Crystal record: Hg2SnGeAs3P (P1)

Hg2SnGeAs3P was modelled from Hg2SnGeAs4 (I-4) by replacing 25% of the As by P in an ordered pattern.

Method
Structure relaxed by r2SCAN in the program VASP. Relaxed separately: the machine-learned potential MACE-MPA-0+D3(BJ) and BEEF-vdW (VASP).

Computing times, on virtual CPUs of a shared Intel Xeon server
Method | k-points | One run
r2SCAN (VASP) | 6×6×6 | 3.5 min on 8 CPUs
BEEF-vdW (VASP) | 6×6×6 | 4 min on 8 CPUs
HSE06 (VASP) | 3×3×3 | 5.9 min on 12 CPUs
MACE-MPA-0+D3(BJ) | n/a | under 1 s on 1 CPU
One run is the wall time to compute the 8-atom cell from scratch, at fixed geometry with those k-points, plus any analysis of its bands, orbitals and charges, which differs between methods.

The formation energy's elemental references include orthorhombic P. BEEF-vdW is a GGA with nonlocal correlation for dispersion forces, fitted with surface chemistry in mind.

Structure
The crystal is triclinic (P1). Its primitive cell in POSCAR format:
Hg2SnGeAs3P
1.0
-3.025 3.006 5.8284
2.9708 -3.0122 5.8038
3.0164 3.0037 -5.8316
Ge P As Sn Hg
1 1 3 1 2
Direct
0.7429 0.2466 0.4925
0.4048 0.8935 0.037
0.0986 0.1339 0.4911
0.8652 0.3662 0.9712
0.6257 0.606 0.4962
0.4966 0.502 0.998
0.015 0.9884 0.9906
0.2511 0.7635 0.5233

Sn has 3 As at 2.62 to 2.63 and 1 P at 2.55 Å; Hg has 3 As at 2.63 to 2.69 and 1 P at 2.53 to 2.56 Å; Ge has 3 As at 2.45 to 2.46 and 1 P at 2.36 Å.

Stability
At 0 K, MACE-MPA-0+D3(BJ) finds a vibration that is very soft or unstable.

Properties
Property | Method and value
Formation energy (eV/atom) | r2SCAN gives −0.015, MACE-MPA-0+D3(BJ) gives 0.061, BEEF-vdW gives 0.086
Volume per atom (Å³) | r2SCAN gives 26.16, MACE-MPA-0+D3(BJ) gives 25.70, BEEF-vdW gives 27.91
Bulk modulus (GPa) | MACE-MPA-0+D3(BJ) gives 50

It has no band gap in r2SCAN.